Relaxed structures: Bi4S3Se3

Films of Bi4S3Se3 were cut with (010) or (110) faces. Each has the bulk's composition, and bare surfaces. Indices refer to the conventional cell of the ordered crystal (Pmc21). The in-plane lattice was held at the bulk's, and all atoms relaxed.

Bi4S3Se3 (Pmc21), relaxed in PBEsol:
{"group": "Pmc2_1", "cell": {"a": 4.043, "b": 11.182, "c": 11.384}, "sites": [["Bi", "2a", 0, 0.0874, 0.5089], ["Bi", "2a", 0, 0.2881, 0.1828], ["Bi", "2b", 0.5, 0.213, 0.8485], ["Bi", "2b", 0.5, 0.4232, 0.5296], ["S", "2a", 0, 0.3078, 0.641], ["S", "2b", 0.5, 0.2001, 0.3962], ["S", "2b", 0.5, 0.4456, 0.2336], ["Se", "2a", 0, 0.0451, 0.7904], ["Se", "2a", 0, 0.384, 0.9607], ["Se", "2b", 0.5, 0.116, 0.0701]]}

Bi4S3Se3 (Pmc21), relaxed in r2SCAN:
{"group": "Pmc2_1", "cell": {"a": 4.075, "b": 11.405, "c": 11.88}, "sites": [["Bi", "2a", 0, 0.0883, 0.498], ["Bi", "2a", 0, 0.2915, 0.172], ["Bi", "2b", 0.5, 0.2106, 0.8588], ["Bi", "2b", 0.5, 0.4206, 0.5402], ["S", "2a", 0, 0.3059, 0.639], ["S", "2b", 0.5, 0.2004, 0.3985], ["S", "2b", 0.5, 0.4437, 0.2263], ["Se", "2a", 0, 0.0484, 0.798], ["Se", "2a", 0, 0.3851, 0.962], ["Se", "2b", 0.5, 0.1176, 0.0692]]}

The (010) surface of Bi4S3Se3 (Pmc21), 11.5 Å film, relaxed in PBEsol:
20
Lattice="11.3858 0 0 0 4.0431 0 0 0 23.4337" pbc="T T F"
Se 2.45 0 6.452
Se 10.541 2.022 7.35
Bi 5.338 0 7.453
Bi 1.7 2.022 8.237
S 6.884 2.022 8.223
Bi 9.439 0 9.143
S 4.054 0 9.659
Se 0.513 0 10.366
S 8.802 2.022 11.042
Bi 5.366 2.022 11.107
Bi 11.059 2.022 12.327
S 3.109 2.022 12.392
Se 6.206 0 13.068
S 9.747 0 13.775
Bi 3.747 0 14.29
S 1.191 2.022 15.211
Bi 7.392 2.022 15.197
Bi 11.031 0 15.98
Se 4.848 2.022 16.084
Se 8.143 0 16.981

The (010) surface of Bi4S3Se3 (Pmc21), 11.5 Å film, relaxed in r2SCAN:
20
Lattice="11.8744 0 0 0 4.0758 0 0 0 23.4337" pbc="T T F"
Se 2.506 0 6.36
Se 11.047 2.038 7.274
Bi 5.56 0 7.423
Bi 1.744 2.038 8.089
S 7.11 2.038 8.09
Bi 9.963 0 9.079
S 4.264 0 9.623
Se 0.498 0 10.351
S 9.252 2.038 10.975
Bi 5.507 2.038 11.145
Bi 11.444 2.038 12.288
S 3.314 2.038 12.459
Se 6.435 0 13.083
S 10.201 0 13.81
Bi 4.025 0 14.354
S 1.173 2.038 15.344
Bi 7.681 2.038 15.345
Bi 11.498 0 16.01
Se 5.11 2.038 16.16
Se 8.444 0 17.074

The (110) surface of Bi4S3Se3 (Pmc21), 7.8 Å film, relaxed in PBEsol:
40
Lattice="11.3858 0 0 0 11.8891 0 0 0 19.9017" pbc="T T F"
Se 10.601 0.548 6.48
Se 6.095 6.487 6.5
S 6.836 1.532 6.919
S 9.855 7.429 6.944
Bi 1.663 1.365 7.37
Bi 3.636 7.261 7.469
Se 7.94 10.094 7.525
S 8.705 4.124 7.74
Bi 6.028 3.969 7.917
Bi 10.715 9.935 7.885
Bi 11.138 5.679 8.351
Se 2.287 10.892 8.378
Bi 5.539 11.685 8.354
S 3.147 5.019 8.47
Bi 7.658 7.622 8.646
Bi 9.053 1.73 8.69
S 4.156 1.913 9.319
S 1.164 7.779 9.307
Se 0.351 2.608 9.372
Se 4.989 8.595 9.403
Se 6.044 5.182 10.53
Se 10.682 11.084 10.499
S 6.857 0.012 10.594
S 9.849 5.877 10.583
Bi 3.36 6.06 11.212
Bi 1.965 0.168 11.256
S 8.84 2.771 11.432
Bi 11.232 7.994 11.548
Se 7.98 8.787 11.524
Bi 5.445 2.111 11.55
Bi 0.335 3.821 11.985
Bi 5.022 9.744 12.016
S 3.013 3.666 12.162
Bi 9.329 0.529 12.432
Se 2.247 9.585 12.377
Bi 7.356 6.425 12.532
S 4.162 0.361 12.958
S 1.144 6.258 12.983
Se 0.403 1.303 13.402
Se 4.908 7.242 13.422
